Relaxed structures: CuAl5

One point defect at a time was put into CuAl5: Al vacancy (site 3 of 3); Cu vacancy. The perfect cell has 36 atoms. Its lattice was held, and the atoms relaxed.

A neutral Al vacancy (site 3 of 3) in CuAl5 (Cmmm), 36-atom cell, relaxed in PBEsol (GPAW):
{"group": "Amm2", "cell": {"a": 7.888, "b": 11.847, "c": 11.769}, "sites": [["Al", "2a", 0, 0, 0.1608], ["Al", "2a", 0, 0, 0.8345], ["Al", "2b", 0.5, 0, 0.1677], ["Al", "2b", 0.5, 0, 0.4972], ["Al", "2b", 0.5, 0, 0.8327], ["Al", "4c", 0.2435, 0, 0.6719], ["Al", "4c", 0.2501, 0, 0.9939], ["Al", "4d", 0, 0.1493, 0.3363], ["Al", "4d", 0, 0.1696, 0.6759], ["Al", "4d", 0, 0.1711, 0.9916], ["Al", "4e", 0.5, 0.1662, 0.3341], ["Al", "4e", 0.5, 0.1664, 0.6705], ["Al", "4e", 0.5, 0.1694, 0.9965], ["Al", "8f", 0.2418, 0.1594, 0.496], ["Al", "8f", 0.2488, 0.1667, 0.1713], ["Cu", "4c", 0.2553, 0, 0.33], ["Cu", "8f", 0.2534, 0.1666, 0.8351]]}

A neutral Cu vacancy in CuAl5 (Cmmm), 36-atom cell, relaxed in PBEsol (GPAW):
{"group": "Cmmm", "cell": {"a": 11.769, "b": 11.847, "c": 7.888}, "sites": [["Al", "4g", 0.1625, 0.5, 0], ["Al", "4h", 0.162, 0.5, 0.5], ["Al", "4l", 0, 0.5, 0.2488], ["Al", "8n", 0, 0.1676, 0.249], ["Al", "8o", 0.1618, 0, 0.2474], ["Al", "8p", 0.1618, 0.1671, 0], ["Al", "8q", 0.1614, 0.1662, 0.5], ["Al", "16r", 0.163, 0.334, 0.2513], ["Cu", "2d", 0, 0, 0.5], ["Cu", "4i", 0, 0.3318, 0], ["Cu", "4j", 0, 0.3316, 0.5]]}
